Relaxed structures: Ti2C

One point defect at a time was put into Ti2C: C vacancy; Ti vacancy; C interstitial. The perfect cell has 24 atoms. Its lattice was held, and the atoms relaxed.

A neutral C vacancy in Ti2C (Fd-3m), 24-atom cell, relaxed in r2SCAN (VASP):
{"group": "P2/m", "cell": {"a": 6.101, "b": 6.101, "c": 8.628, "beta": 90.0}, "sites": [["C", "1b", 0, 0.5, 0], ["C", "1c", 0, 0, 0.5], ["C", "1e", 0.5, 0.5, 0], ["C", "4o", 0.2528, 0.2488, 0.2516], ["Ti", "2m", 0.0143, 0, 0.2588], ["Ti", "2m", 0.4924, 0, 0.2594], ["Ti", "2n", 0.0158, 0.5, 0.2447], ["Ti", "2n", 0.4917, 0.5, 0.2475], ["Ti", "4o", 0.2469, 0.2438, 0.4968], ["Ti", "4o", 0.2511, 0.2623, 0.0081]]}

A neutral Ti vacancy in Ti2C (Fd-3m), 24-atom cell, relaxed in r2SCAN (VASP):
23
Lattice="0 -4.314 -4.314 0 -4.314 4.314 -8.628 0 0" pbc="T T T"
Ti -7.643 -5.293 -3.273
Ti -3.162 -5.434 -3.189
C -7.469 -3.236 -3.236
Ti -5.381 -3.176 -3.176
Ti -7.51 -3.197 -1.154
Ti -3.162 -7.503 -1.12
Ti -1.108 -5.46 -1.146
C -3.2 -5.389 -1.075
C -5.404 -3.234 -1.067
C -7.582 -1.081 -1.081
Ti -5.446 -1.123 -1.123
Ti -7.643 -7.587 -0.979
Ti -5.332 -5.341 -1.027
Ti -3.296 -3.283 -1.022
Ti -1.046 -0.977 -0.977
Ti -3.296 -5.336 1.031
Ti -5.365 -3.277 1.037
Ti -7.51 -5.468 1.117
C -5.404 -5.381 1.08
C -3.257 -3.23 1.084
Ti -1.148 -3.232 1.082
C -1.073 -1.152 1.082
C -1.073 -3.232 3.162

A neutral Ti vacancy in Ti2C (Fd-3m), 24-atom cell, relaxed in PBEsol (GPAW):
23
Lattice="0 -4.2751 -4.2751 0 -4.2751 4.2751 -8.5503 0 0" pbc="T T T"
Ti -3.137 -5.381 -3.166
Ti -7.566 -5.253 -3.241
C -7.423 -3.204 -3.204
Ti -5.342 -3.155 -3.155
Ti -3.137 -7.441 -1.106
Ti -1.095 -5.404 -1.128
C -3.177 -5.342 -1.067
Ti -7.448 -3.17 -1.136
C -5.353 -3.206 -1.061
C -7.508 -1.071 -1.071
Ti -5.392 -1.11 -1.11
Ti -7.566 -7.516 -0.978
Ti -5.288 -5.298 -1.023
Ti -3.258 -3.253 -1.02
Ti -1.038 -0.979 -0.979
Ti -3.258 -5.296 1.022
Ti -5.316 -3.246 1.029
Ti -7.448 -5.411 1.105
C -5.353 -5.336 1.069
C -3.222 -3.202 1.073
Ti -1.128 -3.197 1.078
C -1.065 -1.123 1.075
C -1.065 -3.2 3.152

A neutral C interstitial in Ti2C (Fd-3m), 24-atom cell, relaxed in r2SCAN (VASP):
{"group": "P2/m", "cell": {"a": 6.101, "b": 6.101, "c": 8.628, "beta": 90.0}, "sites": [["C", "1b", 0, 0.5, 0], ["C", "1c", 0, 0, 0.5], ["C", "1d", 0.5, 0, 0], ["C", "1e", 0.5, 0.5, 0], ["C", "1g", 0.5, 0, 0.5], ["C", "4o", 0.2463, 0.2523, 0.2527], ["Ti", "2m", 0.0111, 0, 0.2586], ["Ti", "2m", 0.4845, 0, 0.2489], ["Ti", "2n", 0.0081, 0.5, 0.2418], ["Ti", "2n", 0.486, 0.5, 0.2465], ["Ti", "4o", 0.2518, 0.2373, 0.496], ["Ti", "4o", 0.2575, 0.256, 0.0079]]}
